Relaxed structures: Pd14CuBi

One point defect at a time was put into Pd14CuBi: Cu-on-Pd antisite (site 6 of 7); Bi-on-Pd antisite (site 7 of 7). The perfect cell has 32 atoms. Its lattice was held, and the atoms relaxed.

A neutral Cu-on-Pd antisite (site 6 of 7) in Pd14CuBi (Amm2), 32-atom cell, relaxed in r2SCAN:
32
Lattice="0 -5.6174 0 9.1078 0 0 0 0 9.557" pbc="T T T"
Pd 0 -2.81 0.01
Pd 2.282 -4.184 0.765
Pd 6.826 -4.184 0.765
Pd 2.286 -1.426 0.756
Pd 6.822 -1.426 0.756
Bi 4.554 -5.598 1.494
Cu 4.554 -2.775 1.536
Pd 0 -4.208 2.403
Pd 0 -1.419 2.395
Pd 2.346 -2.793 3.142
Pd 6.762 -2.793 3.142
Pd 2.279 -0.017 3.162
Pd 6.829 -0.017 3.162
Pd 4.554 -4.23 3.904
Cu 4.554 -1.394 3.89
Pd 0 -2.809 4.772
Pd 0 -0.015 4.778
Pd 2.279 -4.239 5.532
Pd 6.829 -4.239 5.532
Pd 2.342 -1.384 5.513
Pd 6.766 -1.384 5.513
Bi 4.554 -2.823 6.29
Cu 4.554 -0.012 6.28
Pd 0 -4.226 7.167
Pd 0 -1.396 7.162
Pd 2.228 -2.805 7.931
Pd 6.88 -2.805 7.931
Pd 2.295 0 7.907
Pd 6.813 0 7.907
Pd 4.554 -4.2 8.663
Pd 4.554 -1.409 8.66
Pd 0 -0.003 9.554

A neutral Cu-on-Pd antisite (site 6 of 7) in Pd14CuBi (Amm2), 32-atom cell, relaxed in PBEsol:
32
Lattice="0 -5.558 0 9.0456 0 0 0 0 9.4928" pbc="T T T"
Pd 2.262 -1.411 0.75
Pd 6.784 -1.411 0.75
Pd 2.26 -4.142 0.758
Pd 6.786 -4.142 0.758
Bi 4.523 -5.543 1.5
Cu 4.523 -2.751 1.532
Pd 0 -4.163 2.373
Pd 0 -1.402 2.367
Pd 2.323 -2.766 3.121
Pd 6.723 -2.766 3.121
Pd 2.258 -0.015 3.143
Pd 6.788 -0.015 3.143
Pd 4.523 -4.182 3.887
Cu 4.523 -1.38 3.876
Pd 0 -2.779 4.728
Pd 0 -0.012 4.735
Pd 2.257 -4.193 5.494
Pd 6.788 -4.193 5.494
Pd 2.309 -1.37 5.477
Pd 6.736 -1.37 5.477
Cu 4.523 -0.01 6.246
Bi 4.523 -2.787 6.254
Pd 0 -4.179 7.109
Pd 0 -1.382 7.104
Pd 2.215 -2.776 7.88
Pd 6.831 -2.776 7.88
Pd 2.279 0 7.856
Pd 6.766 0 7.856
Pd 4.523 -4.157 8.618
Pd 4.523 -1.393 8.616
Pd 0 -2.781 9.49
Pd 0 -0.003 9.478

A neutral Bi-on-Pd antisite (site 7 of 7) in Pd14CuBi (Amm2), 32-atom cell, relaxed in r2SCAN:
32
Lattice="0 -5.6174 0 9.1078 0 0 0 0 9.557" pbc="T T T"
Pd 2.284 -4.185 0.72
Pd 2.295 -1.419 0.722
Pd 6.83 -4.198 0.777
Pd 6.827 -1.436 0.767
Cu 4.547 -2.818 1.538
Bi 4.551 -0.034 1.543
Pd 9.087 -4.187 2.342
Pd 9.089 -1.4 2.36
Pd 2.219 -5.572 3.082
Pd 2.292 -2.801 3.071
Pd 6.772 -2.807 3.137
Pd 6.828 -0.012 3.149
Pd 4.548 -4.223 3.907
Pd 4.526 -1.409 3.996
Pd 9.028 -5.555 4.711
Pd 9.037 -2.82 4.721
Pd 6.838 -4.268 5.548
Pd 2.308 -4.172 5.513
Pd 6.831 -1.389 5.546
Bi 2.064 -1.31 5.455
Bi 4.714 -2.915 6.372
Cu 4.65 -0.034 6.37
Pd 0.031 -4.211 7.148
Pd 9.073 -1.384 7.202
Pd 2.339 -5.607 7.888
Pd 2.283 -2.801 7.913
Pd 6.833 -0.004 7.941
Pd 6.913 -2.833 7.974
Pd 4.572 -4.23 8.74
Pd 4.581 -1.431 8.684
Pd 0.016 -5.607 9.542
Pd 0.028 -2.805 9.554

A neutral Bi-on-Pd antisite (site 7 of 7) in Pd14CuBi (Amm2), 32-atom cell, relaxed in PBEsol:
32
Lattice="0 -5.558 0 9.0456 0 0 0 0 9.4928" pbc="T T T"
Pd 2.259 -4.14 0.717
Pd 2.267 -1.403 0.719
Pd 6.788 -4.154 0.769
Pd 6.788 -1.42 0.759
Cu 4.518 -2.787 1.532
Bi 4.519 -0.03 1.537
Pd 9.027 -4.147 2.321
Pd 9.029 -1.387 2.34
Pd 2.278 -2.774 3.05
Pd 2.205 -5.516 3.064
Pd 6.731 -2.78 3.114
Pd 6.788 -0.011 3.129
Pd 4.518 -4.179 3.892
Pd 4.505 -1.396 3.96
Pd 8.971 -5.5 4.676
Pd 8.979 -2.792 4.682
Bi 2.069 -1.301 5.426
Pd 6.798 -4.221 5.509
Pd 2.285 -4.128 5.478
Pd 6.791 -1.375 5.505
Bi 4.673 -2.878 6.331
Cu 4.61 -0.033 6.324
Pd 0.028 -4.167 7.091
Pd 9.009 -1.372 7.147
Pd 2.318 -5.544 7.847
Pd 2.262 -2.772 7.869
Pd 6.861 -2.801 7.921
Pd 6.782 -0.004 7.886
Pd 4.546 -1.411 8.637
Pd 4.538 -4.182 8.686
Pd 0.012 -5.548 9.47
Pd 0.022 -2.777 9.483
